Crystal record: SrMnF6 (Fm-3m)

This crystal was derived from CaMnF6 (Fm-3m) by replacing Ca by Sr.

Method
Structure relaxed by HSE06 in our DFT code. Also run on that structure: PBEsol+U+SOC (VASP; U = 4 eV on Mn d, U = 5 eV on Zn d). Relaxed separately: r2SCAN (our DFT code).

Computing times, on virtual CPUs of a shared AMD EPYC server
Method | k-points | One run
HSE06 (our DFT code) | 5×5×5 | 65 s on 4 CPUs
r2SCAN (our DFT code) | 5×5×5 | 35 s on 1 CPU
PBEsol+U+SOC (VASP) | 5×5×5 | not given
B3PW91 (VASP) | 3×3×3 | not given
PBEsol+DMFT (w2dynamics) | 10×10×10 | not given
One run is the wall time to compute the 8-atom cell from scratch, at fixed geometry with those k-points, plus any analysis of its bands, orbitals and charges, which differs between methods. DMFT's k-points and times are for primitive cells, which can have fewer atoms, and one run covers its bands and all the iterations of its loop.

The formation energy's elemental references include antiferromagnetic fcc Mn. Bulk SrMnF6 was computed with parallel spins. At its relaxed geometry under PBEsol, the lower of two antiparallel starts ends within 15 meV per magnetic atom, so the true order is left open.

Structure
The crystal is cubic (Fm-3m). Its primitive cell in POSCAR format:
SrMnF6
1.0
0 4.2125 4.2125
4.2125 0 4.2125
4.2125 4.2125 0
F Sr Mn
6 1 1
Direct
0.7136 0.2864 0.2864
0.2864 0.7136 0.7136
0.2864 0.7136 0.2864
0.7136 0.2864 0.7136
0.2864 0.2864 0.7136
0.7136 0.7136 0.2864
0 0 0
0.5 0.5 0.5

Sr has 6 F at 2.41 Å; Mn has 6 F at 1.80 Å.

Stability
At 0 K, PBEsol in our DFT code finds it unstable, with imaginary vibration at the zone centre (down to 27i cm⁻¹).

Properties
Property | HSE06 | r2SCAN | PBEsol+U+SOC
Band gap (eV) | 5.68 | 3.61 | 3.45
Formation energy (eV/atom) | −3.114 | −3.294 | n/a
Spin moment per atom (μB) | 0.38 | 0.38 | 0.37
Volume per atom (Å³) | 18.69 | 18.65 | n/a
Bulk modulus (GPa) | 52 | 54 | n/a
Shear modulus (GPa) | 20 | 20 | n/a

TASK in the program GPAW has no result, as it didn't converge within the allowed steps. Dynamical mean-field theory (PBEsol+DMFT in w2dynamics; U = 6.8 eV and J = 0.76 eV on Mn d; a static U of 12 eV on F p) describes the paramagnet at 600 K. Such results depend on U and J. The paramagnet is an insulator, but the Monte Carlo doesn't settle the size of its gap. It has unscreened d moments of up to 2.9 μB.